Relaxed structures: W2B

Films of W2B with (101) faces were cut to different thicknesses. Each has the bulk's composition, and bare surfaces. The in-plane lattice was held at the bulk's, and all atoms relaxed.

W2B (I4/mcm), relaxed in PBE (GPAW):
{"group": "I4/mcm", "cell": {"a": 5.581, "c": 4.782}, "sites": [["B", "4a", 0, 0, 0.25], ["W", "8h", 0.17, 0.33, 0]]}

The (101) surface of W2B (I4/mcm), 3.6 Å film, relaxed in PBE (GPAW):
6
Lattice="4.6138 0 0 -1.2388 4.4444 0 0 0 15.3962" pbc="T T F"
W 1.818 3.386 6.638
B -0.452 3.877 6.918
W 4.065 1.585 7.162
W 1.787 0.978 8.234
B 0.452 3.13 8.478
W 2.796 3.622 8.758

The (101) surface of W2B (I4/mcm), 5.4 Å film, relaxed in PBE (GPAW):
9
Lattice="4.6138 0 0 -1.2388 4.4444 0 0 0 17.2117" pbc="T T F"
W 1.78 3.394 6.687
B -0.605 3.903 6.845
W 4.103 1.607 7.142
W 1.804 0.939 8.206
B 0.606 3.016 8.606
W 2.898 3.612 9.005
W 4.163 1.562 10.069
B 1.786 2.087 10.367
W 0.655 4.248 10.525

The (101) surface of W2B (I4/mcm), 7.3 Å film, relaxed in PBE (GPAW):
12
Lattice="4.6138 0 0 -1.2388 4.4444 0 0 0 19.0272" pbc="T T F"
W 1.726 3.4 6.711
B -0.661 3.962 6.753
W 4.146 1.647 7.106
W 1.822 0.914 8.229
B 0.661 2.985 8.725
W 2.944 3.597 8.927
W 4.147 1.528 10.101
B 1.817 2.141 10.302
W 0.655 4.212 10.798
W 2.945 3.479 11.922
B 3.139 1.164 12.274
W 0.751 1.726 12.316

The (101) surface of W2B (I4/mcm), 9.1 Å film, relaxed in PBE (GPAW):
15
Lattice="4.6138 0 0 -1.2388 4.4444 0 0 0 20.8427" pbc="T T F"
W 1.74 3.395 6.694
B -0.648 3.964 6.77
W 4.135 1.637 7.119
W 1.819 0.922 8.243
B 0.642 2.989 8.674
W 2.922 3.586 8.927
W 4.165 1.521 10.122
B 1.845 2.075 10.421
W 0.688 4.161 10.721
W 3.011 3.519 11.916
B 3.048 1.162 12.169
W 0.741 1.74 12.6
W 0.809 4.163 13.723
B 4.334 0.181 14.073
W 3.144 2.329 14.148
